Relaxed structures: Zn4SeTe3

In Zn4SeTe3, one Te atom in 12 (site 3 of 3) was replaced by I or Bi. All runs used one cell of 32 atoms, in which the atoms and the lattice relaxed.

I substituting for Te (site 3 of 3) in Zn4SeTe3 (R3m), 1 in 12, relaxed in PBE (VASP):
{"group": "R3m", "cell": {"a": 8.656, "c": 42.345}, "sites": [["I", "3a", 0, 0, 0.6894], ["Se", "3a", 0, 0, 0.4384], ["Se", "9b", 0.0007, 0.5004, 0.4385], ["Te", "3a", 0, 0, 0.1851], ["Te", "3a", 0, 0, 0.9369], ["Te", "9b", 0.0043, 0.5022, 0.9371], ["Te", "9b", 0.1667, 0.3334, 0.5185], ["Te", "9b", 0.1686, 0.3372, 0.0227], ["Zn", "3a", 0, 0, 0.1215], ["Zn", "3a", 0, 0, 0.3805], ["Zn", "3a", 0, 0, 0.6203], ["Zn", "3a", 0, 0, 0.8732], ["Zn", "9b", 0, 0.5, 0.8732], ["Zn", "9b", 0.0017, 0.5009, 0.1213], ["Zn", "9b", 0.0034, 0.5017, 0.6259], ["Zn", "9b", 0.1793, 0.3585, 0.7144]]}

Bi substituting for Te (site 3 of 3) in Zn4SeTe3 (R3m), 1 in 12, spin-polarized, relaxed in PBE (VASP):
{"group": "R3m", "cell": {"a": 8.578, "c": 42.397}, "sites": [["Bi", "3a", 0, 0, 0.6879], ["Se", "3a", 0, 0, 0.4374], ["Se", "9b", 0.1675, 0.3351, 0.7717], ["Te", "3a", 0, 0, 0.185], ["Te", "3a", 0, 0, 0.9371], ["Te", "9b", 0.0003, 0.5001, 0.1851], ["Te", "9b", 0.0005, 0.5003, 0.6893], ["Te", "9b", 0.0013, 0.5006, 0.9365], ["Zn", "3a", 0, 0, 0.1223], ["Zn", "3a", 0, 0, 0.3785], ["Zn", "3a", 0, 0, 0.6251], ["Zn", "3a", 0, 0, 0.8739], ["Zn", "9b", 0.0006, 0.5003, 0.1218], ["Zn", "9b", 0.0011, 0.5006, 0.8738], ["Zn", "9b", 0.1669, 0.3339, 0.9593], ["Zn", "9b", 0.167, 0.3339, 0.7133]]}
